Computed properties of Ir2SnPb7 (Cm)

Ir2SnPb7 was built from IrSn4 (P4/nbm) by replacing 87.5% of the Sn by Pb in an ordered pattern.

The geometry is from r2SCAN (VASP, 450 eV cutoff) under symmetry constraints. Values from PBEsol (GPAW) and the machine-learned potential PET-MAD-S 1.6 follow a separate relaxation.

Computing times, on virtual CPUs of a shared Intel Xeon server
Method | k-points | One run
r2SCAN (VASP) | 5×5×6 | not given
PBEsol (GPAW) | 5×5×6 | 2.2 min on 8 CPUs
PET-MAD-S 1.6 | n/a | under 1 s on 1 CPU
One run is the wall time to compute the 10-atom cell from scratch, at fixed geometry with those k-points, plus any analysis of its bands, orbitals and charges, which differs between methods.

Optical values are for the mean permittivity over polarisations, from direct transitions, broadened by 0.1 eV or more, and lack excitons, local fields and phonons. They have a k-mesh of their own (8×8×8), which can leave them a few per cent off. Free electrons have Gaussian fillings of 0.2 eV here, and an assumed damping of 0.1 eV. In tests on known metals, the reflectance of orange or red light was typically 5 points off, but up to 30 in coloured ones such as copper and gold. In tests on known crystals, the index and extinction at 193 nm were typically 0.1 off, and at times 0.6.

{"space_group": "Cm (No. 8)", "abc_angstrom": [9.408, 9.36, 5.99], "angles": [90, 90.31, 90], "sites": [["Pb", "4b", 0.0027, 0.323, 0.2544], ["Pb", "4b", 0.4958, 0.3217, 0.7511], ["Pb", "2a", 0.8296, 0, 0.2533], ["Pb", "2a", 0.6785, 0, 0.7564], ["Sn", "2a", 0.1791, 0, 0.2319], ["Pb", "2a", 0.3177, 0, 0.7326], ["Ir", "4b", 0.2491, 0.2418, 0.0074]]}

Property | r2SCAN | PBEsol | PET-MAD-S 1.6
Formation energy (eV/atom) | −0.017 | 0.015 | 0.002
Volume per atom (Å³) | 26.37 | 25.37 | 26.59
Reflectance at 589 nm (%) | 63.0 | 64.5 | n/a
Refractive index at 589 nm | 3.01 | 3.08 | n/a
Extinction coefficient at 193 nm | 2.12 | 2.16 | n/a
Bulk modulus (GPa) | n/a | n/a | 47

It has no band gap in r2SCAN, and the states at the Fermi level are mainly Pb p and Ir d.

At 0 K, PET-MAD-S 1.6 finds no imaginary vibration in a supercell of 80 atoms. Its r2SCAN energy of mixing from IrSn4 and IrPb4 in the P4/nbm structure is +3 meV/atom.